Relaxed structures: Hf5Se6Te4

In Hf5Se6Te4, every Hf atom was replaced by Zr, Mo or Sn. Each began in the structure of Hf5Se6Te4, and the atoms and the lattice relaxed within its symmetry.

Hf5Se6Te4 (P3m1), relaxed in rev-vdW-DF2 (VASP):
{"group": "P3m1", "cell": {"a": 3.799, "c": 32.124}, "sites": [["Hf", "1b", "1/3", "2/3", 0.0119], ["Hf", "1b", "1/3", "2/3", 0.2006], ["Hf", "1b", "1/3", "2/3", 0.405], ["Hf", "1b", "1/3", "2/3", 0.5939], ["Hf", "1b", "1/3", "2/3", 0.7963], ["Se", "1a", 0, 0, 0.1522], ["Se", "1a", 0, 0, 0.5455], ["Se", "1c", "2/3", "1/3", 0.0587], ["Se", "1c", "2/3", "1/3", 0.2491], ["Se", "1c", "2/3", "1/3", 0.4518], ["Se", "1c", "2/3", "1/3", 0.6424], ["Te", "1a", 0, 0, 0.3466], ["Te", "1a", 0, 0, 0.7389], ["Te", "1a", 0, 0, 0.9534], ["Te", "1c", "2/3", "1/3", 0.8537]]}

Mo5Se6Te4 (P3m1), held on the lattice of Hf5Se6Te4, relaxed in rev-vdW-DF2 (VASP):
{"group": "P3m1", "cell": {"a": 3.799, "c": 32.131}, "sites": [["Mo", "1b", "1/3", "2/3", 0.0327], ["Mo", "1b", "1/3", "2/3", 0.2113], ["Mo", "1b", "1/3", "2/3", 0.405], ["Mo", "1b", "1/3", "2/3", 0.5839], ["Mo", "1b", "1/3", "2/3", 0.7745], ["Se", "1a", 0, 0, 0.1658], ["Se", "1a", 0, 0, 0.5385], ["Se", "1c", "2/3", "1/3", 0.0763], ["Se", "1c", "2/3", "1/3", 0.2567], ["Se", "1c", "2/3", "1/3", 0.449], ["Se", "1c", "2/3", "1/3", 0.6294], ["Te", "1a", 0, 0, 0.3502], ["Te", "1a", 0, 0, 0.721], ["Te", "1a", 0, 0, 0.9777], ["Te", "1c", "2/3", "1/3", 0.8282]]}
